Relaxed structures: OsO4

Hydrostatic pressure was applied to OsO4. The atoms and the lattice relaxed at each pressure.

OsO4 (I-42m), at 1 GPa, relaxed in HSE06+D3 (VASP):
{"group": "I-42m", "cell": {"a": 4.478, "c": 8.016}, "sites": [["O", "8i", 0.2201, 0.2201, 0.8785], ["Os", "2a", 0, 0, 0]]}

OsO4 (I-42m), at 1 GPa, relaxed in rev-vdW-DF2 (VASP):
{"group": "I-42m", "cell": {"a": 4.329, "c": 8.016}, "sites": [["O", "8i", 0.2308, 0.2308, 0.8768], ["Os", "2a", 0, 0, 0]]}

OsO4 (I-42m), at 1 GPa, relaxed in r2SCAN+D3(BJ) (VASP):
{"group": "I-42m", "cell": {"a": 4.278, "c": 7.939}, "sites": [["O", "8i", 0.2316, 0.2316, 0.8767], ["Os", "2a", 0, 0, 0]]}

OsO4 (I-42m), at 2 GPa, relaxed in HSE06+D3 (VASP):
{"group": "I-42m", "cell": {"a": 4.365, "c": 7.943}, "sites": [["O", "8i", 0.2258, 0.2258, 0.8775], ["Os", "2a", 0, 0, 0]]}

OsO4 (I-42m), at 2 GPa, relaxed in rev-vdW-DF2 (VASP):
{"group": "I-42m", "cell": {"a": 4.251, "c": 7.928}, "sites": [["O", "8i", 0.235, 0.235, 0.8756], ["Os", "2a", 0, 0, 0]]}

OsO4 (I-42m), at 2 GPa, relaxed in r2SCAN+D3(BJ) (VASP):
{"group": "I-42m", "cell": {"a": 4.213, "c": 7.866}, "sites": [["O", "8i", 0.2352, 0.2352, 0.8756], ["Os", "2a", 0, 0, 0]]}

OsO4 (I-42m), at 4 GPa, relaxed in HSE06+D3 (VASP):
{"group": "I-42m", "cell": {"a": 4.227, "c": 7.821}, "sites": [["O", "8i", 0.2331, 0.2331, 0.8758], ["Os", "2a", 0, 0, 0]]}

OsO4 (I-42m), at 4 GPa, relaxed in rev-vdW-DF2 (VASP):
{"group": "I-42m", "cell": {"a": 4.146, "c": 7.807}, "sites": [["O", "8i", 0.2409, 0.2409, 0.8739], ["Os", "2a", 0, 0, 0]]}

OsO4 (I-42m), at 4 GPa, relaxed in r2SCAN+D3(BJ) (VASP):
{"group": "I-42m", "cell": {"a": 4.12, "c": 7.754}, "sites": [["O", "8i", 0.2404, 0.2404, 0.8741], ["Os", "2a", 0, 0, 0]]}
